Relaxed structures: La2Pd2ZnSn

Biaxial strain was applied to La2Pd2ZnSn in the (100) plane. Positive strain is tensile. Indices refer to the conventional cell of the ordered crystal (Pc). The atoms and the rest of the lattice relaxed, so that the only stress is the imposed one.

La2Pd2ZnSn (Pc), -2.4% biaxial strain in the (100) plane, relaxed in PBEsol:
{"group": "Pc", "cell": {"a": 6.156, "b": 5.725, "c": 8.398, "beta": 113.89}, "sites": [["La", "2a", 0.2651, 0.0984, 0.6272], ["La", "2a", 0.7181, 0.398, 0.3678], ["Pd", "2a", 0.1122, 0.37, 0.1925], ["Pd", "2a", 0.9086, 0.1645, 0.8091], ["Sn", "2a", 0.7018, 0.1023, 0.0361], ["Zn", "2a", 0.2943, 0.398, 0.9673]]}

La2Pd2ZnSn (Pc), -1.2% biaxial strain in the (100) plane, relaxed in PBEsol:
{"group": "Pc", "cell": {"a": 6.067, "b": 5.795, "c": 8.501, "beta": 114.23}, "sites": [["La", "2a", 0.2664, 0.0966, 0.6283], ["La", "2a", 0.7207, 0.3955, 0.3689], ["Pd", "2a", 0.1167, 0.3743, 0.1945], ["Pd", "2a", 0.9016, 0.1621, 0.8054], ["Sn", "2a", 0.7027, 0.1063, 0.0355], ["Zn", "2a", 0.2919, 0.3964, 0.9674]]}

La2Pd2ZnSn (Pc), +1.2% biaxial strain in the (100) plane, relaxed in PBEsol:
{"group": "Pc", "cell": {"a": 5.776, "b": 5.936, "c": 8.708, "beta": 113.8}, "sites": [["La", "2a", 0.2785, 0.1047, 0.6309], ["La", "2a", 0.717, 0.3814, 0.3715], ["Pd", "2a", 0.1216, 0.401, 0.2077], ["Pd", "2a", 0.8808, 0.1684, 0.7817], ["Sn", "2a", 0.7156, 0.1239, 0.0316], ["Zn", "2a", 0.2866, 0.3848, 0.9767]]}

La2Pd2ZnSn (Pc), +2.4% biaxial strain in the (100) plane, relaxed in PBEsol:
{"group": "Pc", "cell": {"a": 5.621, "b": 6.006, "c": 8.814, "beta": 113.03}, "sites": [["La", "2a", 0.2895, 0.118, 0.634], ["La", "2a", 0.7114, 0.3741, 0.3711], ["Pd", "2a", 0.1226, 0.4136, 0.2146], ["Pd", "2a", 0.8701, 0.168, 0.7699], ["Sn", "2a", 0.7273, 0.1338, 0.0302], ["Zn", "2a", 0.279, 0.3743, 0.9801]]}

La2Pd2ZnSn (Pc), +2.4% biaxial strain in the (100) plane, other dimensions held, relaxed in PBEsol:
{"group": "Pc", "cell": {"a": 5.974, "b": 6.006, "c": 8.811, "beta": 114.8}, "sites": [["La", "2a", 0.273, 0.0898, 0.6346], ["La", "2a", 0.7234, 0.3954, 0.3691], ["Pd", "2a", 0.1225, 0.3928, 0.1945], ["Pd", "2a", 0.8885, 0.153, 0.8], ["Sn", "2a", 0.71, 0.1139, 0.0365], ["Zn", "2a", 0.2826, 0.3918, 0.9653]]}
